Relaxed structures: Co6Hf2ZrSi6

One point defect at a time was put into Co6Hf2ZrSi6: Co-on-Si antisite (site 1 of 3); Hf vacancy; Zr-on-Hf antisite. The perfect cell has 30 atoms. Its lattice was held, and the atoms relaxed.

Co6Hf2ZrSi6 (C2/m), relaxed in r2SCAN+rVV10:
{"group": "C2/m", "cell": {"a": 14.158, "b": 5.23, "c": 5.443, "beta": 103.68}, "sites": [["Co", "4g", 0, 0.2506, 0], ["Co", "8j", 0.1671, 0.2503, 0.3327], ["Hf", "4i", 0.1666, 0.5, 0.8333], ["Si", "4i", 0.0409, 0.5, 0.3375], ["Si", "4i", 0.126, 0, 0.9964], ["Si", "4i", 0.2071, 0, 0.6708], ["Zr", "2c", 0, 0, 0.5]]}

A neutral Co-on-Si antisite (site 1 of 3) in Co6Hf2ZrSi6 (C2/m), 30-atom cell, relaxed in r2SCAN:
30
Lattice="-1.288 5.2405 5.3003 -1.288 -5.2405 5.3003 7.0933 -2.6202 -0.0023" pbc="T T T"
Si 3.73 -2.618 1.736
Co 1.946 -1.311 1.756
Zr -0.62 0.056 2.625
Si 5.667 -5.241 3.521
Co 3.868 -3.936 3.522
Co 3.862 -1.311 3.533
Si 2.084 -0.003 3.545
Si 5.664 0.001 3.51
Co 3.859 1.314 3.543
Hf 1.277 2.621 4.338
Hf 1.303 -2.624 4.395
Si 0.504 -5.231 5.286
Co -1.273 -3.901 5.326
Si 4.018 -2.622 5.302
Co -1.282 -1.336 5.327
Co 5.8 -1.309 5.308
Si 0.496 -0.007 5.282
Si 4.035 2.623 5.305
Co -1.284 3.928 5.311
Hf 3.301 -5.243 6.19
Hf 3.226 0 6.188
Si 2.434 -2.624 7.043
Co 0.63 -3.906 7.056
Co 0.629 -1.336 7.052
Co 0.653 1.315 7.056
Si -1.141 2.622 7.089
Co -1.284 -2.62 7.245
Zr -1.907 -0.056 7.924
Co 2.577 -1.307 8.832
Si 0.798 0.001 8.835

A neutral Co-on-Si antisite (site 1 of 3) in Co6Hf2ZrSi6 (C2/m), 30-atom cell, relaxed in PBEsol:
30
Lattice="-1.2881 5.2248 5.2879 -1.2881 -5.2248 5.2879 7.0754 -2.6124 -0.0067" pbc="T T T"
Si 3.725 -2.61 1.725
Co 1.943 -1.306 1.746
Zr -0.622 0.053 2.62
Si 5.656 -5.225 3.506
Co 3.859 -3.924 3.511
Co 3.848 -1.309 3.522
Si 2.072 -0.003 3.533
Si 5.644 0.001 3.502
Co 3.844 1.31 3.531
Hf 1.271 2.614 4.327
Hf 1.301 -2.617 4.378
Si 0.504 -5.213 5.266
Co -1.272 -3.884 5.322
Si 4.003 -2.616 5.291
Co -1.283 -1.337 5.323
Co 5.782 -1.307 5.293
Si 0.495 -0.009 5.262
Si 4.021 2.617 5.291
Co -1.283 3.918 5.3
Hf 3.289 -5.228 6.172
Hf 3.217 0 6.168
Co 0.616 -3.89 7.038
Si 2.426 -2.616 7.02
Co 0.615 -1.336 7.033
Co 0.65 1.31 7.033
Si -1.143 2.614 7.076
Co -1.288 -2.613 7.232
Zr -1.909 -0.053 7.909
Co 2.567 -1.303 8.807
Si 0.789 0.001 8.811

A neutral Co-on-Si antisite (site 1 of 3) in Co6Hf2ZrSi6 (C2/m), 30-atom cell, relaxed in r2SCAN+rVV10:
30
Lattice="-1.2853 5.2297 5.2893 -1.2853 -5.2297 5.2893 7.0789 -2.6148 -0.0021" pbc="T T T"
Si 3.724 -2.612 1.731
Co 1.942 -1.308 1.752
Zr -0.619 0.053 2.62
Si 5.656 -5.23 3.513
Co 3.861 -3.928 3.515
Co 3.854 -1.309 3.525
Si 2.079 -0.003 3.538
Si 5.654 0.001 3.502
Co 3.851 1.311 3.535
Hf 1.275 2.615 4.331
Hf 1.3 -2.619 4.387
Si 0.504 -5.22 5.274
Co -1.27 -3.892 5.316
Si 4.01 -2.617 5.292
Co -1.279 -1.334 5.317
Co 5.789 -1.306 5.297
Si 0.496 -0.007 5.271
Si 4.026 2.617 5.294
Co -1.281 3.92 5.299
Hf 3.292 -5.232 6.177
Hf 3.22 0 6.174
Co 0.628 -3.897 7.041
Si 2.43 -2.618 7.027
Co 0.627 -1.334 7.038
Co 0.653 1.312 7.041
Si -1.139 2.617 7.075
Co -1.28 -2.615 7.229
Zr -1.903 -0.054 7.909
Co 2.572 -1.304 8.814
Si 0.796 0.001 8.817

A neutral Hf vacancy in Co6Hf2ZrSi6 (C2/m), 30-atom cell, relaxed in r2SCAN:
29
Lattice="-1.288 5.2405 5.3003 -1.288 -5.2405 5.3003 7.0933 -2.6202 -0.0023" pbc="T T T"
Si 3.674 -2.615 1.719
Co 1.919 -1.29 1.823
Zr 6.432 -2.614 2.658
Si 5.665 -5.234 3.521
Co 3.854 -3.933 3.529
Co 3.865 -1.301 3.526
Si 5.711 -0.006 3.549
Co 3.913 1.29 3.509
Si 2.083 0.078 3.556
Hf 1.292 -2.62 4.419
Si 0.494 -5.319 5.28
Co -1.289 -3.936 5.31
Si 4.009 -2.626 5.307
Co -1.279 -1.311 5.307
Co 5.767 -1.318 5.317
Si 0.5 0.077 5.281
Co 5.754 1.325 5.323
Si 3.962 2.626 5.276
Hf 3.244 -5.246 6.17
Hf 3.218 0.006 6.178
Co 0.677 -3.951 7.003
Co 0.675 -1.294 7.005
Si -1.085 -2.626 7.114
Si 2.438 -2.624 7.05
Co 0.633 1.295 7.122
Si -1.137 2.624 7.083
Zr -1.924 -0.007 7.955
Co 2.612 -1.297 8.816
Si 0.79 -0.077 8.855

A neutral Hf vacancy in Co6Hf2ZrSi6 (C2/m), 30-atom cell, relaxed in PBEsol:
29
Lattice="-1.2881 5.2248 5.2879 -1.2881 -5.2248 5.2879 7.0754 -2.6124 -0.0067" pbc="T T T"
Si 3.666 -2.607 1.71
Co 1.912 -1.285 1.82
Zr 6.412 -2.607 2.645
Si 5.653 -5.218 3.508
Co 3.841 -3.923 3.516
Co 3.853 -1.295 3.513
Si 5.7 -0.007 3.536
Si 2.072 0.081 3.549
Co 3.905 1.286 3.496
Hf 1.286 -2.612 4.406
Si 0.491 -5.306 5.261
Co -1.29 -3.926 5.3
Si 3.992 -2.62 5.292
Co -1.278 -1.306 5.297
Co 5.746 -1.313 5.303
Si 0.496 0.08 5.261
Co 5.732 1.321 5.309
Si 3.944 2.619 5.262
Hf 3.234 -5.23 6.156
Hf 3.207 0.006 6.161
Co 0.673 -3.94 6.981
Si 2.433 -2.616 7.027
Co 0.672 -1.289 6.983
Si -1.087 -2.618 7.102
Co 0.625 1.29 7.106
Si -1.143 2.617 7.073
Zr -1.925 -0.006 7.936
Co 2.603 -1.293 8.79
Si 0.78 -0.08 8.836

A neutral Hf vacancy in Co6Hf2ZrSi6 (C2/m), 30-atom cell, relaxed in r2SCAN+rVV10:
29
Lattice="-1.2853 5.2297 5.2893 -1.2853 -5.2297 5.2893 7.0789 -2.6148 -0.0021" pbc="T T T"
Si 3.665 -2.609 1.713
Co 1.914 -1.287 1.821
Zr 6.417 -2.609 2.651
Si 5.654 -5.223 3.514
Co 3.846 -3.926 3.521
Co 3.857 -1.297 3.518
Si 5.703 -0.006 3.543
Si 2.078 0.081 3.55
Co 3.907 1.287 3.501
Hf 1.289 -2.615 4.409
Si 0.494 -5.311 5.268
Co -1.287 -3.929 5.299
Si 4 -2.621 5.295
Co -1.275 -1.308 5.297
Co 5.755 -1.314 5.308
Si 0.5 0.08 5.268
Co 5.741 1.322 5.313
Si 3.951 2.621 5.264
Hf 3.239 -5.235 6.159
Hf 3.212 0.006 6.166
Co 0.677 -3.944 6.987
Si 2.435 -2.619 7.034
Co 0.675 -1.291 6.989
Si -1.081 -2.621 7.101
Co 0.631 1.292 7.109
Si -1.136 2.619 7.07
Zr -1.92 -0.006 7.938
Co 2.608 -1.295 8.796
Si 0.788 -0.08 8.839

A neutral Zr-on-Hf antisite in Co6Hf2ZrSi6 (C2/m), 30-atom cell, relaxed in r2SCAN:
30
Lattice="-1.288 5.2405 5.3003 -1.288 -5.2405 5.3003 7.0933 -2.6202 -0.0023" pbc="T T T"
Si 3.73 -2.62 1.747
Co 1.939 -1.31 1.768
Zr -0.645 0 2.651
Si 5.662 -5.238 3.509
Co 3.864 -3.932 3.536
Co 3.862 -1.31 3.537
Si 5.659 -0.002 3.511
Co 3.869 1.307 3.532
Si 2.076 0.001 3.554
Hf 1.291 -2.62 4.416
Zr 1.291 2.62 4.415
Si 0.501 -5.242 5.281
Co -1.287 -3.926 5.299
Co 5.804 -3.934 5.298
Si 4.012 -2.622 5.318
Co 5.797 -1.309 5.303
Si 0.5 0.001 5.282
Co 5.799 1.308 5.302
Si 4.014 2.622 5.316
Hf 3.227 -5.241 6.182
Hf 3.226 0 6.183
Si 2.442 -2.621 7.046
Co 0.657 -3.931 7.057
Si -1.141 -2.621 7.086
Co 0.658 -1.31 7.056
Co 0.651 1.31 7.069
Si -1.141 2.621 7.087
Zr -1.931 0 7.951
Co 2.583 -1.307 8.831
Si 0.789 -0.001 8.853

A neutral Zr-on-Hf antisite in Co6Hf2ZrSi6 (C2/m), 30-atom cell, relaxed in PBEsol:
30
Lattice="-1.2881 5.2248 5.2879 -1.2881 -5.2248 5.2879 7.0754 -2.6124 -0.0067" pbc="T T T"
Si 3.722 -2.612 1.738
Co 1.933 -1.306 1.762
Zr -0.644 0.001 2.644
Si 5.648 -5.223 3.495
Co 3.852 -3.92 3.525
Co 3.85 -1.305 3.526
Si 2.065 0.002 3.545
Si 5.646 -0.002 3.497
Co 3.857 1.303 3.521
Hf 1.285 -2.612 4.404
Zr 1.285 2.612 4.403
Si 0.498 -5.227 5.264
Co -1.288 -3.915 5.287
Co 5.787 -3.922 5.281
Si 3.997 -2.615 5.305
Co 5.779 -1.305 5.287
Si 0.497 0.003 5.264
Co 5.781 1.304 5.285
Si 3.998 2.615 5.303
Hf 3.215 -5.225 6.165
Hf 3.214 0.001 6.165
Co 0.652 -3.919 7.038
Si 2.435 -2.613 7.025
Co 0.652 -1.306 7.038
Si -1.144 -2.613 7.073
Co 0.645 1.306 7.05
Si -1.145 2.613 7.074
Zr -1.931 -0.001 7.932
Co 2.571 -1.303 8.808
Si 0.778 -0.003 8.832

A neutral Zr-on-Hf antisite in Co6Hf2ZrSi6 (C2/m), 30-atom cell, relaxed in r2SCAN+rVV10:
30
Lattice="-1.2853 5.2297 5.2893 -1.2853 -5.2297 5.2893 7.0789 -2.6148 -0.0021" pbc="T T T"
Si 3.723 -2.614 1.743
Co 1.935 -1.307 1.765
Zr -0.643 0 2.645
Si 5.651 -5.228 3.501
Co 3.857 -3.924 3.529
Co 3.854 -1.307 3.53
Si 2.071 0.001 3.547
Si 5.648 -0.002 3.503
Co 3.861 1.304 3.524
Hf 1.289 -2.615 4.407
Zr 1.288 2.615 4.406
Si 0.501 -5.231 5.27
Co -1.284 -3.918 5.287
Co 5.792 -3.925 5.287
Si 4.003 -2.617 5.307
Co 5.786 -1.306 5.292
Si 0.5 0.001 5.27
Co 5.787 1.306 5.291
Si 4.006 2.617 5.305
Hf 3.22 -5.23 6.169
Hf 3.219 0 6.17
Co 0.656 -3.922 7.042
Si 2.438 -2.615 7.031
Co 0.656 -1.307 7.042
Si -1.139 -2.615 7.072
Co 0.65 1.307 7.055
Si -1.139 2.615 7.073
Zr -1.927 0 7.934
Co 2.578 -1.304 8.812
Si 0.787 -0.001 8.836
